Relaxed structures: Ga5AlNP5

One point defect at a time was put into Ga5AlNP5: N-on-P antisite (site 2 of 5); P vacancy (site 5 of 5); P-on-Ga antisite (site 1 of 5). The perfect cell has 24 atoms. Its lattice was held, and the atoms relaxed.

Ga5AlNP5 (Pm), relaxed in r2SCAN:
{"group": "Pm", "cell": {"a": 5.259, "b": 3.753, "c": 11.32, "beta": 90.02}, "sites": [["Al", "1b", 0.4885, 0.5, 0.4948], ["Ga", "1a", 0.9842, 0, 0.3073], ["Ga", "1a", 0.9842, 0, 0.0254], ["Ga", "1a", 0.9875, 0, 0.6673], ["Ga", "1b", 0.4874, 0.5, 0.8387], ["Ga", "1b", 0.5581, 0.5, 0.1665], ["N", "1a", 0.7594, 0, 0.1665], ["P", "1a", 0.7487, 0, 0.8444], ["P", "1a", 0.7502, 0, 0.489], ["P", "1b", 0.2459, 0.5, 0.6671], ["P", "1b", 0.2527, 0.5, 0.3197], ["P", "1b", 0.2533, 0.5, 0.0134]]}

Ga5AlNP5 (Pm), relaxed in PBEsol:
{"group": "Pm", "cell": {"a": 5.245, "b": 3.744, "c": 11.304, "beta": 90.02}, "sites": [["Al", "1b", 0.4878, 0.5, 0.4947], ["Ga", "1a", 0.9842, 0, 0.3069], ["Ga", "1a", 0.9843, 0, 0.0257], ["Ga", "1a", 0.9864, 0, 0.6673], ["Ga", "1b", 0.4869, 0.5, 0.839], ["Ga", "1b", 0.56, 0.5, 0.1665], ["N", "1a", 0.7583, 0, 0.1664], ["P", "1a", 0.7491, 0, 0.8447], ["P", "1a", 0.7513, 0, 0.4886], ["P", "1b", 0.2457, 0.5, 0.6674], ["P", "1b", 0.2527, 0.5, 0.3191], ["P", "1b", 0.2534, 0.5, 0.0138]]}

A neutral N-on-P antisite (site 2 of 5) in Ga5AlNP5 (Pm), 24-atom cell, relaxed in r2SCAN:
24
Lattice="-5.259 -3.7534 -0.0007 5.259 -3.7534 0.0007 0.0015 3.7534 11.3198" pbc="T T T"
P -1.331 -5.63 0.137
P -1.328 -1.877 0.247
Ga 0.109 -3.764 0.331
Ga 0.109 0.011 0.331
Ga 2.294 -1.877 1.911
N -4.034 -3.831 1.98
N 1.225 -3.676 1.981
Ga -2.777 -1.877 2.122
Ga -0.072 -3.569 3.515
Ga -0.072 -0.184 3.515
N -1.362 -1.877 3.634
P 3.919 -1.877 3.618
Al -2.424 -1.877 5.247
P 1.329 -3.776 5.47
P 1.329 0.023 5.47
Al 2.672 -1.877 5.604
P -1.287 -1.877 7.379
Ga 0.091 -3.762 7.521
Ga 0.091 0.008 7.521
P 3.962 -1.877 7.578
Ga -2.521 -1.877 9.411
Ga 2.693 -1.877 9.551
P -3.93 -0.012 9.56
P 1.329 0.012 9.561

A neutral N-on-P antisite (site 2 of 5) in Ga5AlNP5 (Pm), 24-atom cell, relaxed in PBEsol:
24
Lattice="-5.2449 -3.7438 -0.0009 5.2449 -3.7438 0.0009 0.0019 3.7438 11.3044" pbc="T T T"
P -1.331 -5.616 0.138
Ga 0.11 -3.757 0.335
P -1.323 -1.872 0.254
Ga 0.11 0.013 0.335
Ga 2.284 -1.872 1.91
N -4.016 -3.811 1.98
N 1.229 -3.677 1.981
Ga -2.79 -1.872 2.117
Ga -0.077 -3.554 3.507
Ga -0.077 -0.19 3.507
N -1.35 -1.872 3.617
P 3.913 -1.872 3.61
Al -2.413 -1.872 5.233
P 1.32 -3.77 5.459
P 1.32 0.026 5.459
Al 2.667 -1.872 5.598
P -1.285 -1.872 7.366
Ga 0.096 -3.752 7.512
Ga 0.096 0.008 7.512
P 3.953 -1.872 7.573
Ga -2.511 -1.872 9.397
Ga 2.691 -1.872 9.545
P -3.921 -0.012 9.551
P 1.324 0.012 9.552

A neutral P vacancy (site 5 of 5) in Ga5AlNP5 (Pm), 24-atom cell, spin-polarized, relaxed in r2SCAN:
23
Lattice="-5.259 -3.7534 -0.0007 5.259 -3.7534 0.0007 0.0015 3.7534 11.3198" pbc="T T T"
P -1.438 -5.695 0.027
P -1.438 -1.812 0.027
Ga 0.075 0 0.274
Ga -0.217 -3.753 0.525
N -3.993 -3.753 1.871
N 1.209 -3.753 1.852
Ga -2.963 -1.884 1.856
Ga 2.296 -1.87 1.856
Ga 0.083 -3.753 3.54
Ga 0.14 0 3.516
P -1.314 -1.856 3.588
P 3.945 -1.897 3.589
P 1.338 -3.753 5.56
Al 2.782 -1.913 5.623
Al -2.477 -1.84 5.623
P 1.434 0 5.593
Ga 0.006 -3.753 7.551
P 4.086 -1.99 7.586
P -1.173 -1.763 7.586
Ga 0.496 0 7.845
Ga -2.737 -1.987 9.306
Ga 2.522 -1.766 9.307
P -3.968 0 9.535

A neutral P vacancy (site 5 of 5) in Ga5AlNP5 (Pm), 24-atom cell, spin-polarized, relaxed in PBEsol:
23
Lattice="-5.2449 -3.7438 -0.0009 5.2449 -3.7438 0.0009 0.0019 3.7438 11.3044" pbc="T T T"
P -1.441 -5.686 0.022
P -1.441 -1.802 0.022
Ga 0.075 0 0.28
Ga -0.22 -3.744 0.511
N 1.209 -3.744 1.84
N -3.977 -3.744 1.872
Ga -2.965 -1.876 1.85
Ga 2.28 -1.867 1.851
Ga 0.083 -3.744 3.524
Ga 0.142 0 3.515
P -1.311 -1.851 3.575
P 3.933 -1.893 3.576
P 1.327 -3.744 5.549
Al 2.782 -1.911 5.618
Al -2.463 -1.832 5.617
P 1.426 0 5.598
Ga 0.002 -3.744 7.539
P 4.083 -2 7.584
P -1.162 -1.744 7.583
Ga 0.522 0 7.86
Ga -2.735 -1.999 9.291
Ga 2.51 -1.745 9.292
P -3.957 0 9.524

A neutral P-on-Ga antisite (site 1 of 5) in Ga5AlNP5 (Pm), 24-atom cell, relaxed in r2SCAN (doubtful: the result may have an error that comes from the set-up or the analysis):
24
Lattice="-5.259 -3.7534 -0.0007 5.259 -3.7534 0.0007 0.0015 3.7534 11.3198" pbc="T T T"
P -1.326 -5.737 0.209
P -1.326 -1.77 0.209
Ga 0.061 -3.753 0.268
P 0.123 0 0.449
N -4.24 -3.753 1.882
N 1.226 -3.753 1.865
Ga 2.278 -2.018 1.881
Ga -2.981 -1.736 1.881
Ga 0.051 -3.753 3.468
P -1.383 -1.902 3.611
P 3.876 -1.852 3.612
Ga -0.019 0 3.579
P 1.367 -3.753 5.442
Al -2.565 -1.904 5.622
Al 2.694 -1.849 5.623
P 1.29 0 5.58
Ga 0.227 -3.753 7.478
P -1.22 -1.939 7.533
P 4.039 -1.814 7.534
Ga 0.038 0 7.574
P -3.76 0 9.418
Ga -2.502 -1.929 9.458
Ga 2.757 -1.824 9.459
P 1.309 0 9.562

A neutral P-on-Ga antisite (site 1 of 5) in Ga5AlNP5 (Pm), 24-atom cell, relaxed in PBEsol (doubtful: the result may have an error that comes from the set-up or the analysis):
24
Lattice="-5.2449 -3.7438 -0.0009 5.2449 -3.7438 0.0009 0.0019 3.7438 11.3044" pbc="T T T"
P -1.299 -5.72 0.221
P -1.299 -1.768 0.221
Ga 0.07 -3.744 0.277
P 0.129 0 0.385
N -4.185 -3.744 1.812
N 1.231 -3.744 1.867
Ga 2.237 -1.985 1.871
Ga -3.008 -1.759 1.87
Ga 0.056 -3.744 3.467
Ga -0.016 0 3.514
P -1.379 -1.895 3.586
P 3.866 -1.849 3.586
P 1.35 -3.744 5.467
P 1.279 0 5.538
Al -2.552 -1.9 5.605
Al 2.693 -1.844 5.606
Ga 0.211 -3.744 7.511
P -1.231 -1.922 7.538
P 4.014 -1.821 7.539
Ga 0.054 0 7.548
Ga -2.487 -1.932 9.479
Ga 2.758 -1.812 9.48
P -3.778 0 9.505
P 1.302 0 9.55
